Relaxed structures: Sn3GeO8

One point defect at a time was put into Sn3GeO8: Sn vacancy (site 2 of 2); Ge-on-Sn antisite (site 2 of 2). The perfect cell has 24 atoms. Its lattice was held, and the atoms relaxed.

A neutral Sn vacancy (site 2 of 2) in Sn3GeO8 (Immm), 24-atom cell, spin-polarized, relaxed in r2SCAN (VASP):
23
Lattice="-6.2517 0 0 0 -6.6197 0 0 0 6.6318" pbc="T T T"
O -4.858 -3.407 0.422
O -1.545 -3.263 0.422
O -3.026 -1.478 1.366
Sn -1.54 -0.07 1.63
O -3.209 -5.501 1.67
Sn -3.215 -3.491 1.678
Ge -0.03 -3.146 1.663
O -0.028 -1.353 1.676
O -0.212 -5.063 1.869
O -1.512 -3.385 2.915
O -4.802 -3.254 2.928
O -1.656 -0.011 3.702
O -4.488 -6.575 3.811
Sn -6.218 -6.603 4.913
Ge -3.043 -6.611 4.975
O -6.247 -4.598 4.985
O -3.099 -4.63 4.99
Sn -4.677 -3.294 4.989
Sn -1.553 -3.297 4.992
O -6.246 -1.99 4.984
O -3.097 -1.953 4.959
O -4.507 -6.601 6.126
O -1.604 -6.566 6.197

A neutral Sn vacancy (site 2 of 2) in Sn3GeO8 (Immm), 24-atom cell, spin-polarized, relaxed in PBEsol (VASP):
23
Lattice="-6.2696 0 0 0 -6.6316 0 0 0 6.6454" pbc="T T T"
O -4.876 -3.389 0.422
O -1.534 -3.277 0.425
O -3.003 -1.529 1.361
Sn -1.6 -0.048 1.641
O -3.231 -5.504 1.664
Sn -3.231 -3.528 1.684
Ge -0.019 -3.144 1.67
O -0.052 -1.336 1.682
O -0.261 -5.038 1.845
O -1.507 -3.368 2.925
O -4.831 -3.255 2.934
O -1.643 -0.022 3.725
O -4.494 -6.594 3.81
Sn -6.223 -6.62 4.936
Ge -3.042 -6.622 4.985
O -6.258 -4.608 5.001
O -3.109 -4.639 4.997
Sn -4.688 -3.3 5
Sn -1.553 -3.305 5.002
O -6.259 -2 5.003
O -3.104 -1.964 4.954
O -4.499 -6.628 6.153
O -1.599 -6.58 6.204

A neutral Ge-on-Sn antisite (site 2 of 2) in Sn3GeO8 (Immm), 24-atom cell, relaxed in r2SCAN (VASP):
24
Lattice="-6.2517 0 0 0 -6.6197 0 0 0 6.6318" pbc="T T T"
O -4.797 -3.31 0.406
O -1.451 -3.31 0.432
O -3.226 -5.365 1.658
O -6.148 -5.342 1.658
Ge -6.219 -3.31 1.658
Sn -3.147 -3.31 1.658
O -6.148 -1.277 1.658
O -3.226 -1.254 1.658
Ge -4.669 0 1.658
Sn -1.565 0 1.658
O -4.797 -3.31 2.91
O -1.451 -3.31 2.884
O -4.589 0 3.674
O -1.671 0 3.729
O -3.129 -4.652 4.974
O -0.006 -4.613 4.974
Sn -4.698 -3.31 4.974
Sn -1.562 -3.31 4.974
O -3.129 -1.968 4.974
O -0.006 -2.006 4.974
Sn -6.236 0 4.974
Ge -3.14 0 4.974
O -1.671 0 6.218
O -4.589 0 6.273

A neutral Ge-on-Sn antisite (site 2 of 2) in Sn3GeO8 (Immm), 24-atom cell, relaxed in PBEsol (VASP):
24
Lattice="-6.2696 0 0 0 -6.6316 0 0 0 6.6454" pbc="T T T"
O -4.811 -3.316 0.409
O -1.455 -3.316 0.435
O -6.166 -5.355 1.661
O -3.235 -5.377 1.661
Ge -6.237 -3.316 1.661
Sn -3.155 -3.316 1.661
O -6.166 -1.277 1.661
O -3.235 -1.254 1.661
Ge -4.683 0 1.661
Sn -1.568 0 1.661
O -4.811 -3.316 2.913
O -1.455 -3.316 2.887
O -4.602 0 3.685
O -1.676 0 3.74
O -3.138 -4.657 4.984
O -0.006 -4.619 4.984
Sn -4.711 -3.316 4.984
Sn -1.568 -3.316 4.984
O -3.138 -1.974 4.984
O -0.006 -2.013 4.984
Sn -6.254 0 4.984
Ge -3.149 0 4.984
O -1.676 0 6.229
O -4.602 0 6.283
